Relaxed structures: CsRbK2Ca4Sb4

In CsRbK2Ca4Sb4, every Sb atom was replaced by P, As or Bi. Each began in the structure of CsRbK2Ca4Sb4, and the atoms and the lattice relaxed within its symmetry.

CsRbK2Ca4P4 (I4mm), relaxed in PBEsol (GPAW):
{"group": "I4mm", "cell": {"a": 7.078, "c": 15.206}, "sites": [["Ca", "8c", 0.2495, 0.2495, 0.8171], ["Cs", "2a", 0, 0, 0.0065], ["K", "4b", 0, 0.5, 0.1286], ["P", "2a", 0, 0, 0.2288], ["P", "2a", 0, 0, 0.7238], ["P", "4b", 0, 0.5, 0.4098], ["Rb", "2a", 0, 0, 0.504]]}

CsRbK2Ca4P4 (I4mm), relaxed in r2SCAN (VASP):
{"group": "I4mm", "cell": {"a": 7.143, "c": 15.425}, "sites": [["Ca", "8c", 0.2494, 0.2494, 0.8171], ["Cs", "2a", 0, 0, 0.0071], ["K", "4b", 0, 0.5, 0.1287], ["P", "2a", 0, 0, 0.2299], ["P", "2a", 0, 0, 0.7241], ["P", "4b", 0, 0.5, 0.409], ["Rb", "2a", 0, 0, 0.5038]]}

CsRbK2Ca4As4 (I4mm), relaxed in PBEsol (GPAW):
{"group": "I4mm", "cell": {"a": 7.214, "c": 15.623}, "sites": [["As", "2a", 0, 0, 0.2265], ["As", "2a", 0, 0, 0.7217], ["As", "4b", 0, 0.5, 0.4118], ["Ca", "8c", 0.2495, 0.2495, 0.8171], ["Cs", "2a", 0, 0, 0.0051], ["K", "4b", 0, 0.5, 0.1303], ["Rb", "2a", 0, 0, 0.5027]]}

CsRbK2Ca4As4 (I4mm), relaxed in r2SCAN (VASP):
{"group": "I4mm", "cell": {"a": 7.28, "c": 15.813}, "sites": [["As", "2a", 0, 0, 0.2278], ["As", "2a", 0, 0, 0.7222], ["As", "4b", 0, 0.5, 0.4108], ["Ca", "8c", 0.2494, 0.2494, 0.817], ["Cs", "2a", 0, 0, 0.0059], ["K", "4b", 0, 0.5, 0.13], ["Rb", "2a", 0, 0, 0.5026]]}

CsRbK2Ca4Bi4 (I4mm), relaxed in PBEsol (GPAW):
{"group": "I4mm", "cell": {"a": 7.625, "c": 17.068}, "sites": [["Bi", "2a", 0, 0, 0.2183], ["Bi", "2a", 0, 0, 0.7142], ["Bi", "4b", 0, 0.5, 0.4188], ["Ca", "8c", 0.2494, 0.2494, 0.817], ["Cs", "2a", 0, 0, 0.0002], ["K", "4b", 0, 0.5, 0.1362], ["Rb", "2a", 0, 0, 0.4977]]}

CsRbK2Ca4Bi4 (I4mm), relaxed in r2SCAN (VASP):
{"group": "I4mm", "cell": {"a": 7.718, "c": 17.256}, "sites": [["Bi", "2a", 0, 0, 0.2199], ["Bi", "2a", 0, 0, 0.7151], ["Bi", "4b", 0, 0.5, 0.4175], ["Ca", "8c", 0.2494, 0.2494, 0.8169], ["Cs", "2a", 0, 0, 0.0012], ["K", "4b", 0, 0.5, 0.1357], ["Rb", "2a", 0, 0, 0.498]]}

CsRbK2Ca4Bi4 (I4mm), held on the lattice of CsRbK2Ca4Sb4, relaxed in HSE06 (VASP):
{"group": "I4mm", "cell": {"a": 7.619, "c": 16.996}, "sites": [["Bi", "2a", 0, 0, 0.2175], ["Bi", "2a", 0, 0, 0.7128], ["Bi", "4b", 0, 0.5, 0.4201], ["Ca", "8c", 0.2493, 0.2493, 0.817], ["Cs", "2a", 0, 0, 0.0006], ["K", "4b", 0, 0.5, 0.1357], ["Rb", "2a", 0, 0, 0.4977]]}

CsRbK2Ca4Bi4 (I4mm), held on the lattice of CsRbK2Ca4Sb4, relaxed in PBEsol (GPAW):
{"group": "I4mm", "cell": {"a": 7.518, "c": 16.701}, "sites": [["Bi", "2a", 0, 0, 0.2166], ["Bi", "2a", 0, 0, 0.7119], ["Bi", "4b", 0, 0.5, 0.4212], ["Ca", "8c", 0.2492, 0.2492, 0.8171], ["Cs", "2a", 0, 0, 0.9999], ["K", "4b", 0, 0.5, 0.1361], ["Rb", "2a", 0, 0, 0.4971]]}

CsRbK2Ca4Bi4 (I4mm), held on the lattice of CsRbK2Ca4Sb4, relaxed in r2SCAN (VASP):
{"group": "I4mm", "cell": {"a": 7.625, "c": 16.948}, "sites": [["Bi", "2a", 0, 0, 0.2185], ["Bi", "2a", 0, 0, 0.7132], ["Bi", "4b", 0, 0.5, 0.4195], ["Ca", "8c", 0.2492, 0.2492, 0.817], ["Cs", "2a", 0, 0, 0.0009], ["K", "4b", 0, 0.5, 0.1355], ["Rb", "2a", 0, 0, 0.4976]]}
